Relaxed structures: Rb2MgZn2Se4

Films of Rb2MgZn2Se4 with (010) faces were cut to different thicknesses. Each has the bulk's composition, and bare surfaces. Indices refer to the conventional cell of the ordered crystal (C2/m). The in-plane lattice was held at the bulk's, and all atoms relaxed.

Rb2MgZn2Se4 (C2/m), relaxed in PBEsol:
{"group": "C2/m", "cell": {"a": 15.506, "b": 3.994, "c": 7.855, "beta": 107.97}, "sites": [["Mg", "2a", 0, 0, 0], ["Rb", "4i", 0.1255, 0, 0.5451], ["Se", "4i", 0.019, 0.5, 0.7798], ["Se", "4i", 0.2054, 0, 0.1755], ["Zn", "4i", 0.1711, 0.5, 0.9782]]}

Rb2MgZn2Se4 (C2/m), relaxed in r2SCAN+rVV10:
{"group": "C2/m", "cell": {"a": 15.579, "b": 3.998, "c": 7.872, "beta": 108.01}, "sites": [["Mg", "2a", 0, 0, 0], ["Rb", "4i", 0.1252, 0, 0.5431], ["Se", "4i", 0.0197, 0.5, 0.7813], ["Se", "4i", 0.206, 0, 0.1761], ["Zn", "4i", 0.1712, 0.5, 0.9789]]}

The (010) surface of Rb2MgZn2Se4 (C2/m), 4.0 Å film, relaxed in HSE06:
18
Lattice="15.4114 0.0374 0 -1.6193 7.7843 0 0 0 14.9969" pbc="T T F"
Se 0.037 2.26 6.181
Se 13.756 5.562 6.181
Zn 2.299 2.019 6.653
Se 4.082 3.661 6.736
Se 9.71 4.161 6.736
Zn 11.493 5.803 6.653
Rb 9.552 0.9 6.758
Rb 4.24 6.922 6.758
Mg 0 0 7.147
Mg 6.896 3.911 7.85
Rb 12.756 3.048 8.239
Rb 1.036 4.774 8.239
Se 2.814 0.25 8.26
Zn 4.597 1.892 8.344
Zn 9.195 5.93 8.344
Se 10.978 7.571 8.26
Se 6.859 1.651 8.815
Se 6.933 6.171 8.815

The (010) surface of Rb2MgZn2Se4 (C2/m), 4.0 Å film, relaxed in PBEsol:
18
Lattice="15.066 0.0003 0 -1.6015 7.6902 0 0 0 14.9969" pbc="T T F"
Se 0.042 2.246 6.084
Se 13.422 5.445 6.084
Zn 2.263 1.973 6.646
Zn 11.202 5.718 6.646
Se 4.037 3.606 6.705
Se 9.427 4.084 6.705
Rb 9.332 0.857 6.852
Rb 4.132 6.833 6.852
Mg 0 0 7.131
Mg 6.732 3.845 7.866
Rb 12.466 2.988 8.145
Rb 0.998 4.702 8.145
Se 2.695 0.239 8.292
Se 10.769 7.451 8.292
Zn 4.469 1.873 8.351
Zn 8.995 5.818 8.351
Se 6.69 1.599 8.913
Se 6.774 6.091 8.913

The (010) surface of Rb2MgZn2Se4 (C2/m), 4.0 Å film, relaxed in r2SCAN:
18
Lattice="15.2958 0.0318 0 -1.6099 7.77 0 0 0 14.9969" pbc="T T F"
Se 0.042 2.256 6.168
Se 13.644 5.546 6.168
Zn 2.283 2.013 6.672
Se 4.066 3.643 6.71
Se 9.62 4.159 6.71
Zn 11.403 5.789 6.672
Rb 9.489 0.888 6.752
Rb 4.197 6.914 6.752
Mg 0 0 7.154
Mg 6.843 3.901 7.842
Rb 12.65 3.045 8.244
Rb 1.036 4.757 8.244
Se 2.777 0.258 8.287
Zn 4.56 1.888 8.324
Zn 9.126 5.914 8.324
Se 10.909 7.544 8.287
Se 6.801 1.645 8.829
Se 6.885 6.157 8.829

The (010) surface of Rb2MgZn2Se4 (C2/m), 6.0 Å film, relaxed in HSE06:
27
Lattice="15.4114 0.0374 0 -1.6193 7.7843 0 0 0 16.9937" pbc="T T F"
Rb 9.847 1.082 6.186
Se 4.458 3.238 6.239
Se 9.334 4.583 6.239
Rb 3.945 6.74 6.186
Se 0.272 1.883 6.517
Se 13.52 5.939 6.517
Zn 2.513 1.805 6.791
Zn 11.279 6.017 6.791
Mg 6.896 3.911 6.961
Mg 0 0 8.497
Se 3.47 0.166 8.497
Se 7.359 1.869 8.497
Zn 4.918 2.197 8.497
Rb 13.093 3.139 8.497
Rb 0.699 4.683 8.497
Zn 8.874 5.625 8.497
Se 6.433 5.953 8.497
Se 10.322 7.656 8.497
Mg 6.896 3.911 10.033
Zn 2.513 1.805 10.203
Zn 11.279 6.017 10.203
Se 0.272 1.883 10.477
Se 13.52 5.939 10.477
Rb 9.847 1.082 10.807
Se 4.458 3.238 10.755
Se 9.334 4.583 10.755
Rb 3.945 6.74 10.807

The (010) surface of Rb2MgZn2Se4 (C2/m), 6.0 Å film, relaxed in PBEsol:
27
Lattice="15.066 0.0003 0 -1.6015 7.6902 0 0 0 16.9937" pbc="T T F"
Rb 9.613 0.887 6.276
Se 4.258 3.308 6.273
Se 9.206 4.382 6.273
Rb 3.851 6.804 6.276
Se 0.159 1.881 6.504
Se 13.306 5.809 6.504
Zn 2.38 1.819 6.807
Zn 11.084 5.871 6.807
Mg 6.732 3.845 6.965
Mg 0 0 8.497
Se 3.286 0.186 8.497
Se 7.097 1.766 8.497
Zn 4.681 2.261 8.497
Rb 12.747 3.079 8.497
Rb 0.717 4.611 8.497
Zn 8.783 5.429 8.497
Se 6.367 5.924 8.497
Se 10.178 7.504 8.497
Mg 6.732 3.845 10.029
Zn 2.38 1.819 10.187
Zn 11.084 5.871 10.187
Se 0.159 1.881 10.49
Se 13.306 5.809 10.49
Rb 9.613 0.887 10.718
Se 4.258 3.308 10.72
Se 9.206 4.382 10.72
Rb 3.851 6.804 10.718

The (010) surface of Rb2MgZn2Se4 (C2/m), 6.0 Å film, relaxed in r2SCAN:
27
Lattice="15.2958 0.0318 0 -1.6099 7.77 0 0 0 16.9937" pbc="T T F"
Rb 9.764 0.975 6.203
Rb 3.922 6.826 6.203
Se 4.383 3.28 6.26
Se 9.303 4.522 6.26
Se 0.238 1.888 6.509
Se 13.448 5.914 6.509
Zn 2.465 1.825 6.8
Zn 11.221 5.977 6.8
Mg 6.843 3.901 6.962
Mg 0 0 8.497
Se 3.399 0.187 8.497
Se 7.26 1.843 8.497
Zn 4.829 2.23 8.497
Rb 12.962 3.129 8.497
Rb 0.724 4.672 8.497
Zn 8.857 5.572 8.497
Se 6.425 5.959 8.497
Se 10.287 7.615 8.497
Mg 6.843 3.901 10.032
Zn 2.465 1.825 10.193
Zn 11.221 5.977 10.193
Se 0.238 1.888 10.484
Se 13.448 5.914 10.484
Se 4.383 3.28 10.734
Se 9.303 4.522 10.734
Rb 9.764 0.975 10.791
Rb 3.922 6.826 10.791

The (010) surface of Rb2MgZn2Se4 (C2/m), 8.0 Å film, relaxed in HSE06:
36
Lattice="15.4114 0.0374 0 -1.6193 7.7843 0 0 0 18.9906" pbc="T T F"
Se 0.39 1.877 6.186
Se 13.402 5.945 6.186
Se 4.424 3.485 6.386
Se 9.368 4.337 6.386
Zn 2.616 1.855 6.705
Zn 11.177 5.967 6.705
Rb 9.524 0.854 6.75
Rb 4.269 6.967 6.75
Mg 6.896 3.911 7.302
Rb 12.919 3.071 7.799
Rb 0.874 4.751 7.799
Mg 0 0 7.947
Se 3.302 0.261 8.505
Se 10.49 7.561 8.505
Zn 4.71 2.388 8.648
Zn 9.082 5.434 8.648
Se 7.075 1.944 8.888
Se 6.717 5.878 8.888
Se -0.179 1.967 10.103
Se 13.971 5.855 10.103
Zn 2.186 1.523 10.342
Zn 11.606 6.299 10.342
Se 3.594 3.65 10.485
Se 10.198 4.172 10.485
Mg 6.896 3.911 11.044
Rb 9.389 0.877 11.192
Rb 4.403 6.944 11.192
Mg 0 0 11.688
Rb 12.784 3.094 12.24
Rb 1.008 4.728 12.24
Zn 4.28 2.056 12.285
Zn 9.512 5.766 12.285
Se 2.472 0.426 12.605
Se 11.32 7.396 12.605
Se 6.506 2.034 12.805
Se 7.286 5.787 12.805

The (010) surface of Rb2MgZn2Se4 (C2/m), 8.0 Å film, relaxed in PBEsol:
36
Lattice="15.066 0.0003 0 -1.6015 7.6902 0 0 0 18.9906" pbc="T T F"
Se 0.234 1.896 6.286
Se 13.231 5.794 6.286
Se 4.226 3.452 6.377
Se 9.239 4.238 6.377
Rb 9.389 0.764 6.68
Rb 4.076 6.927 6.68
Zn 2.454 1.828 6.752
Zn 11.01 5.862 6.752
Mg 6.732 3.845 7.229
Rb 12.567 3.054 7.999
Rb 0.897 4.636 7.999
Mg 0 0 8.053
Se 3.145 0.229 8.523
Se 10.319 7.462 8.523
Zn 4.562 2.343 8.588
Zn 8.902 5.347 8.588
Se 6.91 1.848 8.771
Se 6.555 5.842 8.771
Se -0.177 1.997 10.22
Se 13.642 5.694 10.22
Zn 2.17 1.502 10.403
Zn 11.294 6.188 10.403
Se 3.587 3.616 10.467
Se 9.877 4.074 10.467
Mg 6.732 3.845 10.937
Rb 9.231 0.792 10.991
Rb 4.234 6.899 10.991
Mg 0 0 11.761
Zn 4.278 2.017 12.239
Zn 9.186 5.674 12.239
Rb 12.409 3.082 12.31
Rb 1.055 4.608 12.31
Se 2.507 0.393 12.614
Se 10.958 7.298 12.614
Se 6.498 1.949 12.705
Se 6.966 5.742 12.705

The (010) surface of Rb2MgZn2Se4 (C2/m), 8.0 Å film, relaxed in r2SCAN:
36
Lattice="15.2958 0.0318 0 -1.6099 7.77 0 0 0 18.9906" pbc="T T F"
Se 0.343 1.891 6.232
Se 13.343 5.911 6.232
Se 4.355 3.467 6.375
Se 9.331 4.334 6.375
Rb 9.494 0.808 6.68
Zn 2.558 1.853 6.738
Zn 11.128 5.949 6.738
Rb 4.192 6.994 6.68
Mg 6.843 3.901 7.271
Rb 12.78 3.089 7.909
Rb 0.906 4.712 7.909
Mg 0 0 7.985
Se 3.246 0.254 8.528
Se 10.44 7.548 8.528
Zn 4.663 2.371 8.618
Zn 9.022 5.431 8.618
Se 7.02 1.918 8.83
Se 6.666 5.884 8.83
Se -0.177 1.983 10.161
Se 13.863 5.819 10.161
Zn 2.18 1.53 10.373
Zn 11.506 6.272 10.373
Se 3.597 3.647 10.463
Se 10.089 4.155 10.463
Mg 6.843 3.901 11.006
Rb 9.359 0.843 11.082
Rb 4.327 6.959 11.082
Mg 0 0 11.72
Zn 4.285 2.048 12.253
Rb 12.645 3.125 12.31
Rb 1.041 4.677 12.31
Zn 9.401 5.753 12.253
Se 2.488 0.433 12.616
Se 11.198 7.368 12.616
Se 6.5 2.01 12.759
Se 7.186 5.792 12.759

The (010) surface of Rb2MgZn2Se4 (C2/m), 8.0 Å film, relaxed in r2SCAN+rVV10:
36
Lattice="15.1315 0.0163 0 -1.6003 7.7071 0 0 0 18.9906" pbc="T T F"
Se 0.251 1.9 6.283
Se 13.28 5.823 6.283
Se 4.266 3.438 6.36
Se 9.266 4.286 6.36
Rb 9.43 0.765 6.633
Rb 4.101 6.958 6.633
Zn 2.473 1.828 6.733
Zn 11.058 5.896 6.733
Mg 6.766 3.862 7.222
Mg 0 0 8.034
Rb 12.605 3.08 8.02
Rb 0.926 4.644 8.02
Se 3.172 0.237 8.528
Se 10.359 7.487 8.528
Zn 4.596 2.349 8.592
Zn 8.936 5.374 8.592
Se 6.947 1.877 8.769
Se 6.584 5.846 8.769
Se -0.181 1.985 10.221
Se 13.713 5.739 10.221
Zn 2.17 1.513 10.399
Zn 11.361 6.211 10.399
Se 3.594 3.625 10.463
Se 9.937 4.099 10.463
Rb 9.292 0.798 10.97
Mg 6.766 3.862 10.956
Rb 4.239 6.925 10.97
Mg 0 0 11.768
Zn 4.293 2.034 12.258
Zn 9.239 5.689 12.258
Rb 12.467 3.113 12.357
Rb 1.064 4.611 12.357
Se 2.5 0.424 12.63
Se 11.031 7.299 12.63
Se 6.515 1.962 12.707
Se 7.016 5.762 12.707
